Relaxed structures: SrLaF5

In SrLaF5, every La atom was replaced by Y or Gd. Each began in the structure of SrLaF5, and the atoms and the lattice relaxed within its symmetry.

SrLaF5 (P4/mmm), unstable to distortion according to a learned potential, relaxed in PBEsol (VASP):
{"group": "P4/mmm", "cell": {"a": 4.028, "c": 6.091}, "sites": [["F", "1c", 0.5, 0.5, 0], ["F", "4i", 0, 0.5, 0.2871], ["La", "1d", 0.5, 0.5, 0.5], ["Sr", "1a", 0, 0, 0]]}

SrYF5 (P4/mmm), unstable to distortion according to a learned potential, relaxed in r2SCAN (VASP):
{"group": "P4/mmm", "cell": {"a": 3.797, "c": 6.3}, "sites": [["F", "1c", 0.5, 0.5, 0], ["F", "4i", 0, 0.5, 0.3023], ["Sr", "1a", 0, 0, 0], ["Y", "1d", 0.5, 0.5, 0.5]]}

SrGdF5 (P4/mmm), spin-polarized, unstable to distortion according to a learned potential, relaxed in r2SCAN (VASP):
{"group": "P4/mmm", "cell": {"a": 3.863, "c": 6.266}, "sites": [["F", "1c", 0.5, 0.5, 0], ["F", "4i", 0, 0.5, 0.298], ["Gd", "1d", 0.5, 0.5, 0.5], ["Sr", "1a", 0, 0, 0]]}

SrYF5 (P4/mmm), held on the lattice of SrLaF5, relaxed in PBEsol (VASP):
{"group": "P4/mmm", "cell": {"a": 4.028, "c": 6.091}, "sites": [["F", "1c", 0.5, 0.5, 0], ["F", "4i", 0, 0.5, 0.3017], ["Sr", "1a", 0, 0, 0], ["Y", "1d", 0.5, 0.5, 0.5]]}

SrYF5 (P4/mmm), held on the lattice of SrLaF5, relaxed in r2SCAN (VASP):
{"group": "P4/mmm", "cell": {"a": 4.057, "c": 6.102}, "sites": [["F", "1c", 0.5, 0.5, 0], ["F", "4i", 0, 0.5, 0.3013], ["Sr", "1a", 0, 0, 0], ["Y", "1d", 0.5, 0.5, 0.5]]}
